Relaxed structures: MgCd2HgSe4

In MgCd2HgSe4, one Hg atom in 5 was replaced by Zn, Ga or Sb. All runs used one cell of 40 atoms, in which the atoms and the lattice relaxed.

MgCd2HgSe4 (I-42m), relaxed in r2SCAN+D3(BJ) (our DFT code):
{"group": "I-42m", "cell": {"a": 6.054, "c": 12.162}, "sites": [["Cd", "4d", 0, 0.5, 0.25], ["Hg", "2b", 0, 0, 0.5], ["Mg", "2a", 0, 0, 0], ["Se", "8i", 0.2422, 0.2422, 0.8768]]}

MgCd2HgSe4 (I-42m), relaxed in B3LYP (VASP):
{"group": "I-42m", "cell": {"a": 6.18, "c": 12.418}, "sites": [["Cd", "4d", 0, 0.5, 0.25], ["Hg", "2b", 0, 0, 0.5], ["Mg", "2a", 0, 0, 0], ["Se", "8i", 0.2405, 0.2405, 0.8772]]}

Zn substituting for Hg in MgCd2HgSe4 (I-42m), 1 in 5, relaxed in r2SCAN (our DFT code):
{"group": "I-4", "cell": {"a": 13.555, "c": 12.175}, "sites": [["Cd", "2c", 0, 0.5, 0.25], ["Cd", "2d", 0, 0.5, 0.75], ["Cd", "8g", 0.0987, 0.8023, 0.2545], ["Cd", "8g", 0.0992, 0.8023, 0.7455], ["Hg", "8g", 0.0973, 0.3002, 0.0006], ["Mg", "2a", 0, 0, 0], ["Mg", "8g", 0.1014, 0.2971, 0.4997], ["Se", "8g", 0.0446, 0.6511, 0.6216], ["Se", "8g", 0.0481, 0.1452, 0.8758], ["Se", "8g", 0.0482, 0.1444, 0.3867], ["Se", "8g", 0.0574, 0.6497, 0.1257], ["Se", "8g", 0.2469, 0.748, 0.8753], ["Zn", "2b", 0, 0, 0.5]]}

Zn substituting for Hg in MgCd2HgSe4 (I-42m), 1 in 5, relaxed in PBEsol (our DFT code):
{"group": "I-4", "cell": {"a": 13.467, "c": 12.095}, "sites": [["Cd", "2c", 0, 0.5, 0.25], ["Cd", "2d", 0, 0.5, 0.75], ["Cd", "8g", 0.0988, 0.8023, 0.2546], ["Cd", "8g", 0.099, 0.8023, 0.7452], ["Hg", "8g", 0.0976, 0.3, 0.0006], ["Mg", "2a", 0, 0, 0], ["Mg", "8g", 0.1016, 0.2975, 0.4996], ["Se", "8g", 0.0456, 0.6507, 0.6219], ["Se", "8g", 0.0479, 0.1439, 0.3861], ["Se", "8g", 0.0485, 0.1461, 0.8751], ["Se", "8g", 0.0561, 0.6502, 0.1263], ["Se", "8g", 0.2469, 0.7489, 0.8746], ["Zn", "2b", 0, 0, 0.5]]}

Zn substituting for Hg in MgCd2HgSe4 (I-42m), 1 in 5, relaxed in r2SCAN+D3(BJ) (our DFT code):
{"group": "I-4", "cell": {"a": 13.478, "c": 12.111}, "sites": [["Cd", "2c", 0, 0.5, 0.25], ["Cd", "2d", 0, 0.5, 0.75], ["Cd", "8g", 0.0986, 0.8024, 0.2547], ["Cd", "8g", 0.0993, 0.8023, 0.7453], ["Hg", "8g", 0.0971, 0.3003, 0.0005], ["Mg", "2a", 0, 0, 0], ["Mg", "8g", 0.1016, 0.2971, 0.4996], ["Se", "8g", 0.0444, 0.6511, 0.6214], ["Se", "8g", 0.0481, 0.1451, 0.8758], ["Se", "8g", 0.0482, 0.1444, 0.3869], ["Se", "8g", 0.0576, 0.6498, 0.1258], ["Se", "8g", 0.2468, 0.7481, 0.8754], ["Zn", "2b", 0, 0, 0.5]]}

Zn substituting for Hg in MgCd2HgSe4 (I-42m), 1 in 5, relaxed in B3LYP (VASP):
{"group": "I-4", "cell": {"a": 13.758, "c": 12.369}, "sites": [["Cd", "2c", 0, 0.5, 0.25], ["Cd", "2d", 0, 0.5, 0.75], ["Cd", "8g", 0.099, 0.802, 0.2538], ["Cd", "8g", 0.0992, 0.8021, 0.746], ["Hg", "8g", 0.0978, 0.3001, 0.0006], ["Mg", "2a", 0, 0, 0], ["Mg", "8g", 0.1009, 0.2971, 0.4997], ["Se", "8g", 0.0438, 0.6515, 0.6214], ["Se", "8g", 0.0478, 0.1441, 0.8764], ["Se", "8g", 0.0486, 0.1458, 0.3864], ["Se", "8g", 0.0582, 0.6491, 0.1248], ["Se", "8g", 0.2465, 0.2533, 0.6241], ["Zn", "2b", 0, 0, 0.5]]}

Zn substituting for Hg in MgCd2HgSe4 (I-42m), 1 in 5, relaxed in HSE06 (VASP):
{"group": "I-4", "cell": {"a": 13.568, "c": 12.18}, "sites": [["Cd", "2c", 0, 0.5, 0.25], ["Cd", "2d", 0, 0.5, 0.75], ["Cd", "8g", 0.0988, 0.8021, 0.2539], ["Cd", "8g", 0.0992, 0.8021, 0.7459], ["Hg", "8g", 0.0979, 0.3001, 0.0005], ["Mg", "2a", 0, 0, 0], ["Mg", "8g", 0.1012, 0.2974, 0.4997], ["Se", "8g", 0.0449, 0.6511, 0.6213], ["Se", "8g", 0.0482, 0.1454, 0.8763], ["Se", "8g", 0.0484, 0.1451, 0.3861], ["Se", "8g", 0.0568, 0.6497, 0.1249], ["Se", "8g", 0.2471, 0.7478, 0.8757], ["Zn", "2b", 0, 0, 0.5]]}

Ga substituting for Hg in MgCd2HgSe4 (I-42m), 1 in 5, relaxed in r2SCAN (our DFT code) (doubtful: the k-mesh, or the interpolation on it, may be too coarse):
{"group": "I-4", "cell": {"a": 13.592, "c": 12.226}, "sites": [["Cd", "2c", 0, 0.5, 0.25], ["Cd", "2d", 0, 0.5, 0.75], ["Cd", "8g", 0.0991, 0.7997, 0.7479], ["Cd", "8g", 0.101, 0.8015, 0.2519], ["Ga", "2b", 0, 0, 0.5], ["Hg", "8g", 0.0962, 0.3003, 0.001], ["Mg", "2a", 0, 0, 0], ["Mg", "8g", 0.1009, 0.2979, 0.501], ["Se", "8g", 0.0448, 0.6511, 0.622], ["Se", "8g", 0.0477, 0.1448, 0.876], ["Se", "8g", 0.0486, 0.1457, 0.3839], ["Se", "8g", 0.0584, 0.6487, 0.1255], ["Se", "8g", 0.2474, 0.2525, 0.6238]]}

Ga substituting for Hg in MgCd2HgSe4 (I-42m), 1 in 5, relaxed in PBEsol (our DFT code) (doubtful: the k-mesh, or the interpolation on it, may be too coarse):
{"group": "I-4", "cell": {"a": 13.503, "c": 12.146}, "sites": [["Cd", "2c", 0, 0.5, 0.25], ["Cd", "2d", 0, 0.5, 0.75], ["Cd", "8g", 0.0989, 0.7997, 0.7475], ["Cd", "8g", 0.1011, 0.8014, 0.2521], ["Ga", "2b", 0, 0, 0.5], ["Hg", "8g", 0.0967, 0.2999, 0.001], ["Mg", "2a", 0, 0, 0], ["Mg", "8g", 0.101, 0.2986, 0.5009], ["Se", "8g", 0.0459, 0.6505, 0.6223], ["Se", "8g", 0.0481, 0.1457, 0.8753], ["Se", "8g", 0.0485, 0.1458, 0.383], ["Se", "8g", 0.0568, 0.6494, 0.1261], ["Se", "8g", 0.2474, 0.7484, 0.8755]]}

Ga substituting for Hg in MgCd2HgSe4 (I-42m), 1 in 5, relaxed in r2SCAN+D3(BJ) (our DFT code) (doubtful: the k-mesh, or the interpolation on it, may be too coarse):
{"group": "I-4", "cell": {"a": 13.514, "c": 12.163}, "sites": [["Cd", "2c", 0, 0.5, 0.25], ["Cd", "2d", 0, 0.5, 0.75], ["Cd", "8g", 0.0992, 0.7996, 0.7477], ["Cd", "8g", 0.101, 0.8016, 0.2522], ["Ga", "2b", 0, 0, 0.5], ["Hg", "8g", 0.0957, 0.3003, 0.001], ["Mg", "2a", 0, 0, 0], ["Mg", "8g", 0.1011, 0.2978, 0.501], ["Se", "8g", 0.0446, 0.6511, 0.6218], ["Se", "8g", 0.0476, 0.1446, 0.8759], ["Se", "8g", 0.0486, 0.1457, 0.3843], ["Se", "8g", 0.0589, 0.6487, 0.1257], ["Se", "8g", 0.2474, 0.7477, 0.8763]]}

Ga substituting for Hg in MgCd2HgSe4 (I-42m), 1 in 5, relaxed in HSE06 (VASP) (doubtful: the k-mesh, or the interpolation on it, may be too coarse):
{"group": "I-4", "cell": {"a": 13.605, "c": 12.228}, "sites": [["Cd", "2c", 0, 0.5, 0.25], ["Cd", "2d", 0, 0.5, 0.75], ["Cd", "8g", 0.099, 0.7997, 0.7481], ["Cd", "8g", 0.101, 0.8013, 0.2515], ["Ga", "2b", 0, 0, 0.5], ["Hg", "8g", 0.0968, 0.3002, 0.001], ["Mg", "2a", 0, 0, 0], ["Mg", "8g", 0.1007, 0.2982, 0.501], ["Se", "8g", 0.0451, 0.6511, 0.6217], ["Se", "8g", 0.0479, 0.145, 0.8765], ["Se", "8g", 0.0486, 0.1459, 0.384], ["Se", "8g", 0.0577, 0.6488, 0.1247], ["Se", "8g", 0.2473, 0.2524, 0.6235]]}

Sb substituting for Hg in MgCd2HgSe4 (I-42m), 1 in 5, relaxed in r2SCAN (our DFT code) (doubtful: the k-mesh, or the interpolation on it, may be too coarse):
{"group": "I-4", "cell": {"a": 13.776, "c": 12.105}, "sites": [["Cd", "2c", 0, 0.5, 0.25], ["Cd", "2d", 0, 0.5, 0.75], ["Cd", "8g", 0.0997, 0.7998, 0.7484], ["Cd", "8g", 0.101, 0.7978, 0.2508], ["Hg", "8g", 0.1019, 0.2956, 0.9982], ["Mg", "2a", 0, 0, 0], ["Mg", "8g", 0.1014, 0.3097, 0.5041], ["Sb", "2b", 0, 0, 0.5], ["Se", "8g", 0.0475, 0.6504, 0.6237], ["Se", "8g", 0.0484, 0.1427, 0.8731], ["Se", "8g", 0.0499, 0.6498, 0.1231], ["Se", "8g", 0.0551, 0.1671, 0.3777], ["Se", "8g", 0.2449, 0.2534, 0.624]]}

Sb substituting for Hg in MgCd2HgSe4 (I-42m), 1 in 5, relaxed in PBEsol (our DFT code) (doubtful: the k-mesh, or the interpolation on it, may be too coarse):
{"group": "I-4", "cell": {"a": 13.63, "c": 12.146}, "sites": [["Cd", "2c", 0, 0.5, 0.25], ["Cd", "2d", 0, 0.5, 0.75], ["Cd", "8g", 0.0996, 0.7978, 0.7512], ["Cd", "8g", 0.1028, 0.7981, 0.2484], ["Hg", "8g", 0.0999, 0.2976, 0.9995], ["Mg", "2a", 0, 0, 0], ["Mg", "8g", 0.1004, 0.3063, 0.5031], ["Sb", "2b", 0, 0, 0.5], ["Se", "8g", 0.0479, 0.6505, 0.6242], ["Se", "8g", 0.0485, 0.1447, 0.8744], ["Se", "8g", 0.0516, 0.649, 0.1238], ["Se", "8g", 0.0539, 0.1633, 0.373], ["Se", "8g", 0.2459, 0.2519, 0.6232]]}

Sb substituting for Hg in MgCd2HgSe4 (I-42m), 1 in 5, relaxed in r2SCAN+D3(BJ) (our DFT code) (doubtful: the k-mesh, or the interpolation on it, may be too coarse):
{"group": "I-4", "cell": {"a": 13.717, "c": 11.997}, "sites": [["Cd", "2c", 0, 0.5, 0.25], ["Cd", "2d", 0, 0.5, 0.75], ["Cd", "8g", 0.0997, 0.8006, 0.7472], ["Cd", "8g", 0.1003, 0.7976, 0.2519], ["Hg", "8g", 0.1026, 0.2943, 0.9975], ["Mg", "2a", 0, 0, 0], ["Mg", "8g", 0.1017, 0.3114, 0.5048], ["Sb", "2b", 0, 0, 0.5], ["Se", "8g", 0.0481, 0.6502, 0.6235], ["Se", "8g", 0.0485, 0.142, 0.8722], ["Se", "8g", 0.0488, 0.6503, 0.123], ["Se", "8g", 0.0554, 0.1684, 0.3794], ["Se", "8g", 0.2448, 0.254, 0.6244]]}

Sb substituting for Hg in MgCd2HgSe4 (I-42m), 1 in 5, relaxed in HSE06 (VASP) (doubtful: the k-mesh, or the interpolation on it, may be too coarse):
{"group": "I-4", "cell": {"a": 13.774, "c": 12.142}, "sites": [["Cd", "2c", 0, 0.5, 0.25], ["Cd", "2d", 0, 0.5, 0.75], ["Cd", "8g", 0.0997, 0.7992, 0.7493], ["Cd", "8g", 0.1013, 0.7982, 0.2501], ["Hg", "8g", 0.1013, 0.2966, 0.9989], ["Mg", "2a", 0, 0, 0], ["Mg", "8g", 0.1012, 0.3085, 0.5037], ["Sb", "2b", 0, 0, 0.5], ["Se", "8g", 0.0474, 0.6505, 0.6232], ["Se", "8g", 0.0484, 0.1435, 0.8742], ["Se", "8g", 0.0506, 0.6496, 0.1229], ["Se", "8g", 0.0546, 0.1653, 0.3777], ["Se", "8g", 0.2452, 0.2529, 0.6232]]}
